Computed properties of Cu3Ir4Si2 (P-3m1)

This crystal was derived from Fe3Co4Ge2 (P-3m1) by replacing Fe by Cu, then replacing Co by Ir, then replacing Ge by Si.

The geometry is from r2SCAN (500 eV cutoff) under symmetry constraints. Values from the hybrid HSE06, PBEsol and the machine-learned potential MACE-MPA-0 follow a separate relaxation.

Computing times, on virtual CPUs of a shared Intel Xeon server
Method | k-points | One run
r2SCAN | 9×9×4 | 75 s on 1 CPU
PBEsol | 9×9×4 | 54 s on 1 CPU
r2SCAN+SOC | 9×9×4 | 1.8 min on 2 CPUs
HSE06 | 9×9×4 | 2.1 min on 6 CPUs
HISS | 9×9×4 | 1.7 min on 6 CPUs
MACE-MPA-0 | n/a | under 1 s on 1 CPU
One run is the wall time to compute the 9-atom cell from scratch, at fixed geometry with those k-points, plus any analysis of its bands, orbitals and charges, which differs between methods.

HSE06 tends to make a metal's bands too wide and its moments too large, so a GGA is often nearer to measurement. The density of states is a broadened average over interpolated bands, and can be 20% or more from the value at the Fermi level itself.

The crystal is trigonal (P-3m1). Its primitive cell in extended XYZ format, in Å:
9
Lattice="4.0977 0 0 -2.0488 3.5487 0 0 0 7.8542" pbc="T T T"
Cu 0 0 0
Cu 0 2.366 3.823
Cu 2.049 1.183 4.032
Ir 0 0 2.538
Ir 0 0 5.316
Ir 0 2.366 0.882
Ir 2.049 1.183 6.972
Si 0 2.366 6.211
Si 2.049 1.183 1.643

Formation energy (eV/atom): r2SCAN gives −0.284, HSE06 gives −0.345, PBEsol gives −0.284, MACE-MPA-0 gives −0.252
Volume per atom (Å³): r2SCAN gives 12.69, HSE06 gives 12.65, PBEsol gives 12.59, MACE-MPA-0 gives 12.91
Bulk modulus (GPa): PBEsol gives 267, MACE-MPA-0 gives 247
Density of states at E_F (states/eV per atom): r2SCAN gives 0.47, HSE06 gives 0.36, PBEsol gives 0.51
Shear modulus (GPa): PBEsol gives 100, MACE-MPA-0 gives 80
Debye temperature from elasticity (K): PBEsol gives 372, MACE-MPA-0 gives 334

It has no band gap in r2SCAN, and the states at the Fermi level are mainly Ir d. It has none in HSE06 or HISS either.

At 0 K, r2SCAN finds no imaginary vibration at the zone centre.